FeAuPdMn (I-4m2)

FeAuPdMn was built from FePtPdNi (I-4m2) by replacing Ni by Mn, then replacing Pt by Au.

PBEsol: plane-wave DFT (Quantum ESPRESSO), gave the structure
PET-OMat-S: machine-learned potential, relaxed for itself
OFR2: meta-GGA DFT (VASP), at the PBEsol geometry
r2SCAN: meta-GGA DFT (GPAW), at the PBEsol geometry

Computing times, on virtual CPUs of a shared AMD EPYC server
Method | k-points | One run
PBEsol (Quantum ESPRESSO) | 13×13×13 | 4.3 min on 8 CPUs
OFR2 (VASP) | 13×13×13 | not given
r2SCAN (GPAW) | 13×13×13 | not given
PET-OMat-S | n/a | under 1 s on 1 CPU
PBEsol+DMFT (w2dynamics) | 16×16×16 | not given
One run is the wall time to compute the 4-atom cell from scratch, at fixed geometry with those k-points, plus any analysis of its bands, orbitals and charges, which differs between methods. DMFT's k-points and times are for primitive cells, which can have fewer atoms, and one run covers its bands and all the iterations of its loop.

The formation energy's elemental references include antiferromagnetic fcc Mn. The Fermi velocity is from interpolated bands, which at times puts it 10 to 20% too low. OFR2 is an orbital-free form of r2SCAN, made for metals, which takes the density's Laplacian in place of the kinetic energy density. The density of states is a broadened average over interpolated bands, and can be 20% or more from the value at the Fermi level itself. Bulk FeAuPdMn was computed with one antiparallel order, which can lower its symmetry. At its relaxed geometry under PBEsol, the parallel order ends about 70 meV per magnetic atom higher, and no other order was tried.

Property | PBEsol | PET-OMat-S | OFR2 | r2SCAN
Formation energy (eV/atom) | −0.007 | −0.025 | n/a | n/a
Spin moment per atom (μB) | 0.21 | n/a | 0.23 | 0.24
Volume per atom (Å³) | 14.06 | 14.75 | n/a | n/a
Bulk modulus (GPa) | n/a | 67 | n/a | n/a
Density of states at E_F (states/eV per atom) | 0.91 | n/a | 0.60 | 0.48
Mean Fermi velocity (10⁵ m/s) | 2.2 | n/a | 3.4 | 4.4

It has no band gap in PBEsol. Dynamical mean-field theory (PBEsol+DMFT in w2dynamics; U = 6.6 eV and J = 0.82 eV on Fe d; U = 6 eV and J = 0.76 eV on Mn d; U = 5.1 eV and J = 0.7 eV on Pd d) describes the paramagnet at 600 K. Such results depend on U and J. The paramagnet is a bad metal, in which d electrons of Mn scatter too strongly to form quasiparticles, so it has no mass enhancement. It has unscreened d moments of up to 3.8 μB.

At 0 K, PET-OMat-S finds no imaginary vibration in a supercell of 32 atoms.

The crystal is tetragonal (I-4m2). Its primitive cell in extended XYZ format, in Å:
4
Lattice="-1.9159 1.9159 3.8302 1.9159 -1.9159 3.8302 1.9159 1.9159 -3.8302" pbc="T T T"
Fe 0 0 0
Mn 0 0 3.83
Pd 1.916 0 1.915
Au 0 1.916 1.915